Crystal record: Sr4TiCr2O10 (Imm2)

The starting structure is that of Sr4Ti3O10 (I4/mmm), with the Ti on one of its sites replaced by Cr.

Method
VASP relaxed the atoms and the lattice in PBE+U, with PBE PAW potentials (O, Ti_pv, Cr_pv, Sr_sv), a 520 eV cutoff, Gaussian smearing of 0.05 eV, U = 3.7 eV on Cr d and 6×6×6 k-points along the computed cell's own vectors. r2SCAN was run once at that geometry, with no U, from the same starting spins. Its potential for Cr has the 3p shell in the core. The spins are collinear and spin–orbit coupling is left out, so no moment has an orbital part. An atom's moment is the part within a sphere round it, so the atoms' moments needn't add up to the cell's. In a test, such moments on V to Ni lay typically 0.2 to 0.4 μB from measured ordered moments. In a test, a search of spin orders like the one below ended with antiparallel spins for three in four known antiferromagnets, and with parallel ones for seven in eight ferromagnets.

Computing times, on virtual CPUs of a shared Intel Xeon server
Method | k-points | Work | Runs | Total CPU time
PBE+U (VASP) | 6×6×6 | 1 cell of 17 atoms, relaxed | 18 | 36 h
r2SCAN (VASP) | 6×6×6 | 1 cell of 17 atoms, fixed geometry | 1 | 11 h
A total includes any relaxation, mostly from another method's geometry, and further runs for band edges, spin states, other properties or references, whose cells and meshes can differ.

The relaxed crystal lies within 0.1 Å of the higher symmetry I4/mmm. In a test of crystals so near a higher symmetry, about one in twenty had stopped over 1 meV per atom short of its minimum. The PBE+U formation energy is against the pure elements, each relaxed by the same method but with no U on Cr. It includes the fitted corrections of Wang et al. (2021) that the Materials Project uses: −0.687 eV for each O and −1.999 eV for each Cr. In a test on known compounds, such values lay typically 0.05 eV per atom from measured enthalpies, and over 0.18 in one case of ten. It doesn't show whether the crystal is stable against other compounds.

Structure
The crystal is orthorhombic (Imm2). Its 17-atom cell in POSCAR format:
Sr4TiCr2O10
1.0
0 -3.9216 0
-3.9194 0 0
1.9597 -1.9608 -13.9699
O Ti Cr Sr
10 1 2 4
Direct
0.6416 0.8609 0.7226
0.7941 0.2086 0.418
0.2113 0.7914 0.5835
0.0047 0.5 0.0007
0.504 0 0.0007
0.0738 0.9292 0.8592
0.9322 0.0708 0.1422
0.1413 0.3609 0.7226
0.8632 0.6391 0.2789
0.3634 0.1391 0.2789
0.999 0 0.0007
0.8617 0.1404 0.2814
0.1424 0.8597 0.72
0.5714 0.4297 0.8601
0.4308 0.5703 0.1413
0.3013 0.7011 0.4028
0.7034 0.299 0.5986

Spin moments in μB, in the same order of atoms:
PBE+U: 0.00 −0.04 −0.04 0.00 0.00 −0.03 −0.03 0.00 0.00 0.00 0.01 2.04 2.04 0.00 0.00 0.00 0.00
r2SCAN: −0.04 0.01 0.01 −0.01 −0.01 −0.01 −0.01 −0.04 −0.04 −0.04 0.03 2.02 2.02 0.00 0.00 0.00 0.00

Results
Property | Method and value
Net spin moment of the 17-atom cell | PBE+U gives 4.00 μB, r2SCAN gives 4.00 μB
Formation energy | PBE+U gives −2.952 eV/atom
Volume | PBE+U gives 12.63 Å³ per atom

In PBE+U the state given has parallel spins, and a gap at the computed k-points. Its spins started with sizes of 0.6 μB on Ti and 4 μB on Cr. The crystal was first relaxed from a start with parallel spins, and one other pattern of signs was then tried at that geometry. The first state was taken further. The other had antiparallel spins that cancel, and lay within 1 meV per atom of Cr of it, above or below. So small a difference leaves the true order open. While the symmetry was kept, the lowest of these states had partly filled d levels and no gap. So it was relaxed again with no symmetry, which lets the d orbitals fill otherwise. That lowered it by 14 meV per atom, and gave the structure and values here. The orders weren't compared again. Any distortions of under 0.02 Å were then averaged out. The crystal started in the space group I4/mmm and ended in Imm2. That change may belong to this one state at 0 K, and need not be seen in a sample.